Relaxed structures: MgZnGeSb2

Hydrostatic pressure was applied to MgZnGeSb2. The atoms and the lattice relaxed at each pressure.

MgZnGeSb2 (P-6m2), unstable to distortion according to a learned potential, relaxed in WC (SIESTA):
{"group": "P-6m2", "cell": {"a": 4.28, "c": 16.661}, "sites": [["Ge", "2i", "2/3", "1/3", 0.0768], ["Mg", "2g", 0, 0, 0.2752], ["Sb", "2h", "1/3", "2/3", 0.1527], ["Sb", "2i", "2/3", "1/3", 0.3684], ["Zn", "2h", "1/3", "2/3", 0.4249]]}

MgZnGeSb2 (P-6m2), at 0.5 GPa, relaxed in r2SCAN (VASP):
{"group": "P-6m2", "cell": {"a": 4.234, "c": 16.814}, "sites": [["Ge", "2i", "2/3", "1/3", 0.0752], ["Mg", "2g", 0, 0, 0.2782], ["Sb", "2h", "1/3", "2/3", 0.149], ["Sb", "2i", "2/3", "1/3", 0.3674], ["Zn", "2h", "1/3", "2/3", 0.4263]]}

MgZnGeSb2 (P-6m2), at 0.5 GPa, relaxed in PBEsol (VASP):
{"group": "P-6m2", "cell": {"a": 4.194, "c": 16.737}, "sites": [["Ge", "2i", "2/3", "1/3", 0.075], ["Mg", "2g", 0, 0, 0.2729], ["Sb", "2h", "1/3", "2/3", 0.1507], ["Sb", "2i", "2/3", "1/3", 0.3677], ["Zn", "2h", "1/3", "2/3", 0.4266]]}

MgZnGeSb2 (P-6m2), at 0.5 GPa, relaxed in WC (SIESTA):
{"group": "P-6m2", "cell": {"a": 4.267, "c": 16.604}, "sites": [["Ge", "2i", "2/3", "1/3", 0.0768], ["Mg", "2g", 0, 0, 0.2747], ["Sb", "2h", "1/3", "2/3", 0.1529], ["Sb", "2i", "2/3", "1/3", 0.368], ["Zn", "2h", "1/3", "2/3", 0.4249]]}

MgZnGeSb2 (P-6m2), at 1 GPa, relaxed in r2SCAN (VASP):
{"group": "P-6m2", "cell": {"a": 4.217, "c": 16.755}, "sites": [["Ge", "2i", "2/3", "1/3", 0.0751], ["Mg", "2g", 0, 0, 0.2773], ["Sb", "2h", "1/3", "2/3", 0.1496], ["Sb", "2i", "2/3", "1/3", 0.3674], ["Zn", "2h", "1/3", "2/3", 0.4264]]}

MgZnGeSb2 (P-6m2), at 1 GPa, relaxed in PBEsol (VASP):
{"group": "P-6m2", "cell": {"a": 4.18, "c": 16.676}, "sites": [["Ge", "2i", "2/3", "1/3", 0.0749], ["Mg", "2g", 0, 0, 0.2726], ["Sb", "2h", "1/3", "2/3", 0.1511], ["Sb", "2i", "2/3", "1/3", 0.3676], ["Zn", "2h", "1/3", "2/3", 0.4267]]}

MgZnGeSb2 (P-6m2), at 1 GPa, relaxed in WC (SIESTA):
{"group": "P-6m2", "cell": {"a": 4.252, "c": 16.552}, "sites": [["Ge", "2i", "2/3", "1/3", 0.0768], ["Mg", "2g", 0, 0, 0.2743], ["Sb", "2h", "1/3", "2/3", 0.1532], ["Sb", "2i", "2/3", "1/3", 0.368], ["Zn", "2h", "1/3", "2/3", 0.4252]]}

MgZnGeSb2 (P-6m2), at 1.5 GPa, relaxed in r2SCAN (VASP):
{"group": "P-6m2", "cell": {"a": 4.197, "c": 16.722}, "sites": [["Ge", "2i", "2/3", "1/3", 0.0748], ["Mg", "2g", 0, 0, 0.2763], ["Sb", "2h", "1/3", "2/3", 0.15], ["Sb", "2i", "2/3", "1/3", 0.3672], ["Zn", "2h", "1/3", "2/3", 0.4267]]}

MgZnGeSb2 (P-6m2), at 1.5 GPa, relaxed in PBEsol (VASP):
{"group": "P-6m2", "cell": {"a": 4.167, "c": 16.617}, "sites": [["Ge", "2i", "2/3", "1/3", 0.0749], ["Mg", "2g", 0, 0, 0.2724], ["Sb", "2h", "1/3", "2/3", 0.1514], ["Sb", "2i", "2/3", "1/3", 0.3675], ["Zn", "2h", "1/3", "2/3", 0.4267]]}

MgZnGeSb2 (P-6m2), at 1.5 GPa, relaxed in WC (SIESTA):
{"group": "P-6m2", "cell": {"a": 4.237, "c": 16.502}, "sites": [["Ge", "2i", "2/3", "1/3", 0.0767], ["Mg", "2g", 0, 0, 0.2742], ["Sb", "2h", "1/3", "2/3", 0.1535], ["Sb", "2i", "2/3", "1/3", 0.368], ["Zn", "2h", "1/3", "2/3", 0.4254]]}
